Relaxed structures: Cu2HgSnSe4

In Cu2HgSnSe4, a fraction x of the Se atoms was replaced by S. Every composition used one cell of 8 atoms with 4 of these sites, and the atoms and the lattice relaxed.

Cu2HgSnSe3S (Cm), relaxed in PBEsol (GPAW):
{"group": "Cm", "cell": {"a": 8.135, "b": 8.147, "c": 6.94, "beta": 125.55}, "sites": [["Cu", "4b", 0.0032, 0.264, 0.51], ["Hg", "2a", 0.4928, 0.5, 0.9912], ["S", "2a", 0.1025, 0.5, 0.719], ["Se", "2a", 0.1122, 0, 0.7064], ["Se", "4b", 0.1418, 0.2554, 0.2844], ["Sn", "2a", 0.0026, 0.5, 0.9945]]}

Cu2HgSnSe2S2 (Fmm2), relaxed in PBEsol (GPAW):
{"group": "Fmm2", "cell": {"a": 8.032, "b": 8.038, "c": 11.182}, "sites": [["Cu", "8b", 0.25, 0.25, 0.2399], ["Hg", "4a", 0, 0, 0.0089], ["S", "8d", 0.2401, 0, 0.644], ["Se", "8c", 0, 0.2452, 0.3588], ["Sn", "4a", 0, 0, 0.5057]]}

Cu2HgSnSeS3 (Cm), relaxed in PBEsol (GPAW):
{"group": "Cm", "cell": {"a": 7.941, "b": 7.945, "c": 6.776, "beta": 125.53}, "sites": [["Cu", "4b", 0.0064, 0.2642, 0.5101], ["Hg", "2a", 0.4991, 0.5, 0.9912], ["S", "2a", 0.3952, 0, 0.2781], ["S", "4b", 0.3565, 0.2407, 0.7134], ["Se", "2a", 0.3874, 0.5, 0.2897], ["Sn", "2a", 0.4923, 0, 0.9942]]}

Cu2HgSnS4 (I-42m), relaxed in r2SCAN (VASP):
{"group": "I-42m", "cell": {"a": 5.589, "c": 10.931}, "sites": [["Cu", "4d", 0, 0.5, 0.25], ["Hg", "2a", 0, 0, 0], ["S", "8i", 0.2395, 0.2395, 0.6412], ["Sn", "2b", 0, 0, 0.5]]}

Cu2HgSnS4 (I-42m), relaxed in PBEsol (GPAW):
{"group": "I-42m", "cell": {"a": 5.551, "c": 10.889}, "sites": [["Cu", "4d", 0, 0.5, 0.25], ["Hg", "2a", 0, 0, 0], ["S", "8i", 0.2414, 0.2414, 0.6424], ["Sn", "2b", 0, 0, 0.5]]}
